Relaxed structures: ZrPtGe2

Hydrostatic pressure was applied to ZrPtGe2. The atoms and the lattice relaxed at each pressure.

ZrPtGe2 (P4/nmm), at 2 GPa, relaxed in r2SCAN (VASP):
{"group": "P4/nmm", "origin": 2, "cell": {"a": 3.866, "c": 9.17}, "sites": [["Ge", "2b", 0.25, 0.75, 0.5], ["Ge", "2c", 0.25, 0.25, 0.1901], ["Pt", "2a", 0.25, 0.75, 0], ["Zr", "2c", 0.25, 0.25, 0.7352]]}

ZrPtGe2 (P4/nmm), at 2 GPa, relaxed in PBEsol (VASP):
{"group": "P4/nmm", "origin": 2, "cell": {"a": 3.851, "c": 9.025}, "sites": [["Ge", "2b", 0.25, 0.75, 0.5], ["Ge", "2c", 0.25, 0.25, 0.1952], ["Pt", "2a", 0.25, 0.75, 0], ["Zr", "2c", 0.25, 0.25, 0.7375]]}

ZrPtGe2 (P4/nmm), at 4 GPa, relaxed in r2SCAN (VASP):
{"group": "P4/nmm", "origin": 2, "cell": {"a": 3.852, "c": 9.116}, "sites": [["Ge", "2b", 0.25, 0.75, 0.5], ["Ge", "2c", 0.25, 0.25, 0.1917], ["Pt", "2a", 0.25, 0.75, 0], ["Zr", "2c", 0.25, 0.25, 0.7353]]}

ZrPtGe2 (P4/nmm), at 4 GPa, relaxed in PBEsol (VASP):
{"group": "P4/nmm", "origin": 2, "cell": {"a": 3.837, "c": 8.976}, "sites": [["Ge", "2b", 0.25, 0.75, 0.5], ["Ge", "2c", 0.25, 0.25, 0.1966], ["Pt", "2a", 0.25, 0.75, 0], ["Zr", "2c", 0.25, 0.25, 0.7374]]}

ZrPtGe2 (P4/nmm), at 8 GPa, relaxed in r2SCAN (VASP):
{"group": "P4/nmm", "origin": 2, "cell": {"a": 3.825, "c": 9.019}, "sites": [["Ge", "2b", 0.25, 0.75, 0.5], ["Ge", "2c", 0.25, 0.25, 0.1944], ["Pt", "2a", 0.25, 0.75, 0], ["Zr", "2c", 0.25, 0.25, 0.7354]]}

ZrPtGe2 (P4/nmm), at 8 GPa, relaxed in PBEsol (VASP):
{"group": "P4/nmm", "origin": 2, "cell": {"a": 3.811, "c": 8.883}, "sites": [["Ge", "2b", 0.25, 0.75, 0.5], ["Ge", "2c", 0.25, 0.25, 0.1992], ["Pt", "2a", 0.25, 0.75, 0], ["Zr", "2c", 0.25, 0.25, 0.7374]]}
